Relaxed structures: InBN2

A uniaxial stress strained InBN2 along [001]. Positive strain is tensile. Indices refer to the conventional cell of the ordered crystal (P-4m2). The atoms and the rest of the lattice relaxed, so that the only stress is the imposed one.

InBN2 (P-4m2), relaxed in mBEEF (VASP):
{"group": "P-4m2", "cell": {"a": 2.926, "c": 4.655}, "sites": [["B", "1c", 0.5, 0.5, 0.5], ["In", "1a", 0, 0, 0], ["N", "2g", 0, 0.5, 0.6731]]}

InBN2 (P-4m2), -1.5% uniaxial strain along [001], relaxed in r2SCAN (VASP):
{"group": "P-4m2", "cell": {"a": 2.949, "c": 4.59}, "sites": [["B", "1c", 0.5, 0.5, 0.5], ["In", "1a", 0, 0, 0], ["N", "2g", 0, 0.5, 0.673]]}

InBN2 (P-4m2), -1.5% uniaxial strain along [001], relaxed in PBEsol (Quantum ESPRESSO):
{"group": "P-4m2", "cell": {"a": 2.931, "c": 4.575}, "sites": [["B", "1c", 0.5, 0.5, 0.5], ["In", "1a", 0, 0, 0], ["N", "2g", 0, 0.5, 0.6721]]}

InBN2 (P-4m2), -1.5% uniaxial strain along [001], relaxed in mBEEF (VASP):
{"group": "P-4m2", "cell": {"a": 2.941, "c": 4.585}, "sites": [["B", "1c", 0.5, 0.5, 0.5], ["In", "1a", 0, 0, 0], ["N", "2g", 0, 0.5, 0.6729]]}

InBN2 (P-4m2), -1.5% uniaxial strain along [001], relaxed in MS2 (VASP):
{"group": "P-4m2", "cell": {"a": 2.922, "c": 4.625}, "sites": [["B", "1c", 0.5, 0.5, 0.5], ["In", "1a", 0, 0, 0], ["N", "2g", 0, 0.5, 0.6708]]}

InBN2 (P-4m2), +1.5% uniaxial strain along [001], relaxed in r2SCAN (VASP):
{"group": "P-4m2", "cell": {"a": 2.92, "c": 4.73}, "sites": [["B", "1c", 0.5, 0.5, 0.5], ["In", "1a", 0, 0, 0], ["N", "2g", 0, 0.5, 0.6735]]}

InBN2 (P-4m2), +1.5% uniaxial strain along [001], relaxed in PBEsol (Quantum ESPRESSO):
{"group": "P-4m2", "cell": {"a": 2.902, "c": 4.714}, "sites": [["B", "1c", 0.5, 0.5, 0.5], ["In", "1a", 0, 0, 0], ["N", "2g", 0, 0.5, 0.6726]]}

InBN2 (P-4m2), +1.5% uniaxial strain along [001], relaxed in mBEEF (VASP):
{"group": "P-4m2", "cell": {"a": 2.912, "c": 4.724}, "sites": [["B", "1c", 0.5, 0.5, 0.5], ["In", "1a", 0, 0, 0], ["N", "2g", 0, 0.5, 0.6733]]}

InBN2 (P-4m2), +1.5% uniaxial strain along [001], relaxed in MS2 (VASP):
{"group": "P-4m2", "cell": {"a": 2.893, "c": 4.766}, "sites": [["B", "1c", 0.5, 0.5, 0.5], ["In", "1a", 0, 0, 0], ["N", "2g", 0, 0.5, 0.6711]]}

InBN2 (P-4m2), +3% uniaxial strain along [001], relaxed in r2SCAN (VASP):
{"group": "P-4m2", "cell": {"a": 2.908, "c": 4.8}, "sites": [["B", "1c", 0.5, 0.5, 0.5], ["In", "1a", 0, 0, 0], ["N", "2g", 0, 0.5, 0.6736]]}

InBN2 (P-4m2), +3% uniaxial strain along [001], relaxed in PBEsol (Quantum ESPRESSO):
{"group": "P-4m2", "cell": {"a": 2.89, "c": 4.784}, "sites": [["B", "1c", 0.5, 0.5, 0.5], ["In", "1a", 0, 0, 0], ["N", "2g", 0, 0.5, 0.6727]]}

InBN2 (P-4m2), +3% uniaxial strain along [001], relaxed in mBEEF (VASP):
{"group": "P-4m2", "cell": {"a": 2.9, "c": 4.794}, "sites": [["B", "1c", 0.5, 0.5, 0.5], ["In", "1a", 0, 0, 0], ["N", "2g", 0, 0.5, 0.6733]]}

InBN2 (P-4m2), +3% uniaxial strain along [001], relaxed in MS2 (VASP):
{"group": "P-4m2", "cell": {"a": 2.881, "c": 4.836}, "sites": [["B", "1c", 0.5, 0.5, 0.5], ["In", "1a", 0, 0, 0], ["N", "2g", 0, 0.5, 0.6711]]}

InBN2 (P-4m2), +3% uniaxial strain along [001], other dimensions held, relaxed in r2SCAN (VASP):
{"group": "P-4m2", "cell": {"a": 2.934, "c": 4.8}, "sites": [["B", "1c", 0.5, 0.5, 0.5], ["In", "1a", 0, 0, 0], ["N", "2g", 0, 0.5, 0.674]]}

InBN2 (P-4m2), +3% uniaxial strain along [001], other dimensions held, relaxed in PBEsol (Quantum ESPRESSO):
{"group": "P-4m2", "cell": {"a": 2.916, "c": 4.784}, "sites": [["B", "1c", 0.5, 0.5, 0.5], ["In", "1a", 0, 0, 0], ["N", "2g", 0, 0.5, 0.673]]}

InBN2 (P-4m2), +3% uniaxial strain along [001], other dimensions held, relaxed in mBEEF (VASP):
{"group": "P-4m2", "cell": {"a": 2.926, "c": 4.794}, "sites": [["B", "1c", 0.5, 0.5, 0.5], ["In", "1a", 0, 0, 0], ["N", "2g", 0, 0.5, 0.6736]]}

InBN2 (P-4m2), +3% uniaxial strain along [001], other dimensions held, relaxed in MS2 (VASP):
{"group": "P-4m2", "cell": {"a": 2.907, "c": 4.836}, "sites": [["B", "1c", 0.5, 0.5, 0.5], ["In", "1a", 0, 0, 0], ["N", "2g", 0, 0.5, 0.6715]]}
